Relaxed structures: Ag5PS4Cl2

In Ag5PS4Cl2, every Ag atom was replaced by Li, Cu or Au. Each began in the structure of Ag5PS4Cl2, and the atoms and the lattice relaxed within its symmetry.

Ag5PS4Cl2 (Amm2), relaxed in r2SCAN+D4 (VASP):
{"group": "Amm2", "cell": {"a": 7.378, "b": 11.185, "c": 6.131}, "sites": [["Ag", "2b", 0.5, 0, 0.412], ["Ag", "8f", 0.2186, 0.1951, 0.8656], ["Cl", "4e", 0.5, 0.1695, 0.1158], ["P", "2a", 0, 0, 0.4646], ["S", "4c", 0.2281, 0, 0.6586], ["S", "4d", 0, 0.1456, 0.2592]]}

Au5PS4Cl2 (Cm), held on the lattice of Ag5PS4Cl2, relaxed in PBEsol (VASP):
{"group": "Cm", "cell": {"a": 6.068, "b": 11.1, "c": 7.302, "beta": 90.0}, "sites": [["Au", "2a", 0.4326, 0, 0.5004], ["Au", "4b", 0.3481, 0.3008, 0.2103], ["Au", "4b", 0.3486, 0.3006, 0.7894], ["Cl", "4b", 0.0936, 0.1567, 0.4999], ["P", "2a", 0.4925, 0, 0], ["S", "2a", 0.1797, 0.5, 0.2429], ["S", "2a", 0.1801, 0.5, 0.7574], ["S", "4b", 0.2704, 0.146, 0]]}
